Relaxed structures: Zr5CoPb3

In Zr5CoPb3, one Co atom in 4 was replaced by Al or Cu. All runs used one cell of 36 atoms, in which the atoms and the lattice relaxed.

Zr5CoPb3 (P63/mcm), relaxed in r2SCAN:
{"group": "P6_3/mcm", "cell": {"a": 8.787, "c": 5.861}, "sites": [["Co", "2b", 0, 0, 0], ["Pb", "6g", 0, 0.397, 0.25], ["Zr", "4d", "1/3", "2/3", 0], ["Zr", "6g", 0, 0.2406, 0.75]]}

Zr5CoPb3 (P63/mcm), relaxed in r2SCAN+rVV10:
{"group": "P6_3/mcm", "cell": {"a": 8.751, "c": 5.838}, "sites": [["Co", "2b", 0, 0, 0], ["Pb", "6g", 0, 0.3967, 0.75], ["Zr", "4d", "1/3", "2/3", 0], ["Zr", "6g", 0, 0.2415, 0.25]]}

Zr5CoPb3 (P63/mcm), relaxed in HISS:
{"group": "P6_3/mcm", "cell": {"a": 8.724, "c": 5.858}, "sites": [["Co", "2b", 0, 0, 0], ["Pb", "6g", 0, 0.3982, 0.25], ["Zr", "4d", "1/3", "2/3", 0], ["Zr", "6g", 0, 0.2392, 0.75]]}

Zr5CoPb3 (P63/mcm), relaxed in HSE06:
{"group": "P6_3/mcm", "cell": {"a": 8.751, "c": 5.849}, "sites": [["Co", "2b", 0, 0, 0], ["Pb", "6g", 0, 0.3981, 0.75], ["Zr", "4d", "1/3", "2/3", 0], ["Zr", "6g", 0, 0.2396, 0.25]]}

Al substituting for Co in Zr5CoPb3 (P63/mcm), 1 in 4, relaxed in r2SCAN:
{"group": "P-31m", "cell": {"a": 8.781, "c": 11.82}, "sites": [["Al", "1a", 0, 0, 0], ["Co", "1b", 0, 0, 0.5], ["Co", "2e", 0, 0, 0.2528], ["Pb", "6k", 0, 0.3904, 0.8769], ["Pb", "6k", 0, 0.3988, 0.3754], ["Zr", "2c", "1/3", "2/3", 0], ["Zr", "2d", "1/3", "2/3", 0.5], ["Zr", "4h", "1/3", "2/3", 0.2495], ["Zr", "6k", 0, 0.239, 0.6247], ["Zr", "6k", 0, 0.252, 0.1339]]}

Al substituting for Co in Zr5CoPb3 (P63/mcm), 1 in 4, relaxed in PBEsol:
{"group": "P-31m", "cell": {"a": 8.697, "c": 11.692}, "sites": [["Al", "1a", 0, 0, 0], ["Co", "1b", 0, 0, 0.5], ["Co", "2e", 0, 0, 0.2517], ["Pb", "6k", 0, 0.3893, 0.8768], ["Pb", "6k", 0, 0.398, 0.3758], ["Zr", "2c", "1/3", "2/3", 0], ["Zr", "2d", "1/3", "2/3", 0.5], ["Zr", "4h", "1/3", "2/3", 0.2495], ["Zr", "6k", 0, 0.2409, 0.625], ["Zr", "6k", 0, 0.2546, 0.1336]]}

Al substituting for Co in Zr5CoPb3 (P63/mcm), 1 in 4, relaxed in r2SCAN+rVV10:
{"group": "P-31m", "cell": {"a": 8.748, "c": 11.769}, "sites": [["Al", "1a", 0, 0, 0], ["Co", "1b", 0, 0, 0.5], ["Co", "2e", 0, 0, 0.2527], ["Pb", "6k", 0, 0.39, 0.8768], ["Pb", "6k", 0, 0.3983, 0.3755], ["Zr", "2c", "1/3", "2/3", 0], ["Zr", "2d", "1/3", "2/3", 0.5], ["Zr", "4h", "1/3", "2/3", 0.2496], ["Zr", "6k", 0, 0.2401, 0.6247], ["Zr", "6k", 0, 0.2529, 0.1336]]}

Al substituting for Co in Zr5CoPb3 (P63/mcm), 1 in 4, relaxed in HISS:
{"group": "P-31m", "cell": {"a": 8.729, "c": 11.779}, "sites": [["Al", "1a", 0, 0, 0], ["Co", "1b", 0, 0, 0.5], ["Co", "2e", 0, 0, 0.2564], ["Pb", "6k", 0, 0.3915, 0.877], ["Pb", "6k", 0, 0.399, 0.375], ["Zr", "2c", "1/3", "2/3", 0], ["Zr", "2d", "1/3", "2/3", 0.5], ["Zr", "4h", "1/3", "2/3", 0.2496], ["Zr", "6k", 0, 0.2391, 0.6247], ["Zr", "6k", 0, 0.2508, 0.1349]]}

Al substituting for Co in Zr5CoPb3 (P63/mcm), 1 in 4, relaxed in HSE06:
{"group": "P-31m", "cell": {"a": 8.748, "c": 11.784}, "sites": [["Al", "1a", 0, 0, 0], ["Co", "1b", 0, 0, 0.5], ["Co", "2e", 0, 0, 0.2564], ["Pb", "6k", 0, 0.3914, 0.877], ["Pb", "6k", 0, 0.3994, 0.3752], ["Zr", "2c", "1/3", "2/3", 0], ["Zr", "2d", "1/3", "2/3", 0.5], ["Zr", "4h", "1/3", "2/3", 0.2496], ["Zr", "6k", 0, 0.2393, 0.6245], ["Zr", "6k", 0, 0.2508, 0.1348]]}

Cu substituting for Co in Zr5CoPb3 (P63/mcm), 1 in 4, relaxed in r2SCAN:
{"group": "P-31m", "cell": {"a": 8.763, "c": 11.831}, "sites": [["Co", "1b", 0, 0, 0.5], ["Co", "2e", 0, 0, 0.2515], ["Cu", "1a", 0, 0, 0], ["Pb", "6k", 0, 0.3918, 0.8772], ["Pb", "6k", 0, 0.3985, 0.3749], ["Zr", "2c", "1/3", "2/3", 0], ["Zr", "2d", "1/3", "2/3", 0.5], ["Zr", "4h", "1/3", "2/3", 0.249], ["Zr", "6k", 0, 0.2395, 0.6233], ["Zr", "6k", 0, 0.2469, 0.1345]]}

Cu substituting for Co in Zr5CoPb3 (P63/mcm), 1 in 4, relaxed in PBEsol:
{"group": "P-31m", "cell": {"a": 8.68, "c": 11.695}, "sites": [["Co", "1b", 0, 0, 0.5], ["Co", "2e", 0, 0, 0.2501], ["Cu", "1a", 0, 0, 0], ["Pb", "6k", 0, 0.391, 0.877], ["Pb", "6k", 0, 0.3978, 0.3752], ["Zr", "2c", "1/3", "2/3", 0], ["Zr", "2d", "1/3", "2/3", 0.5], ["Zr", "4h", "1/3", "2/3", 0.2491], ["Zr", "6k", 0, 0.2413, 0.6241], ["Zr", "6k", 0, 0.2495, 0.1331]]}

Cu substituting for Co in Zr5CoPb3 (P63/mcm), 1 in 4, relaxed in r2SCAN+rVV10:
{"group": "P-31m", "cell": {"a": 8.73, "c": 11.77}, "sites": [["Co", "1b", 0, 0, 0.5], ["Co", "2e", 0, 0, 0.2509], ["Cu", "1a", 0, 0, 0], ["Pb", "6k", 0, 0.3914, 0.8771], ["Pb", "6k", 0, 0.3981, 0.375], ["Zr", "2c", "1/3", "2/3", 0], ["Zr", "2d", "1/3", "2/3", 0.5], ["Zr", "4h", "1/3", "2/3", 0.2491], ["Zr", "6k", 0, 0.2405, 0.6237], ["Zr", "6k", 0, 0.2482, 0.1337]]}

Cu substituting for Co in Zr5CoPb3 (P63/mcm), 1 in 4, relaxed in HISS:
{"group": "P-31m", "cell": {"a": 8.71, "c": 11.785}, "sites": [["Co", "1b", 0, 0, 0.5], ["Co", "2e", 0, 0, 0.2464], ["Cu", "1a", 0, 0, 0], ["Pb", "6k", 0, 0.3902, 0.8768], ["Pb", "6k", 0, 0.3985, 0.3755], ["Zr", "2c", "1/3", "2/3", 0], ["Zr", "2d", "1/3", "2/3", 0.5], ["Zr", "4h", "1/3", "2/3", 0.2492], ["Zr", "6k", 0, 0.2391, 0.6229], ["Zr", "6k", 0, 0.2512, 0.138]]}

Cu substituting for Co in Zr5CoPb3 (P63/mcm), 1 in 4, relaxed in HSE06:
{"group": "P-31m", "cell": {"a": 8.732, "c": 11.773}, "sites": [["Co", "1b", 0, 0, 0.5], ["Co", "2e", 0, 0, 0.2485], ["Cu", "1a", 0, 0, 0], ["Pb", "6k", 0, 0.3905, 0.8771], ["Pb", "6k", 0, 0.3989, 0.3754], ["Zr", "2c", "1/3", "2/3", 0], ["Zr", "2d", "1/3", "2/3", 0.5], ["Zr", "4h", "1/3", "2/3", 0.2489], ["Zr", "6k", 0, 0.2393, 0.6226], ["Zr", "6k", 0, 0.2503, 0.1379]]}
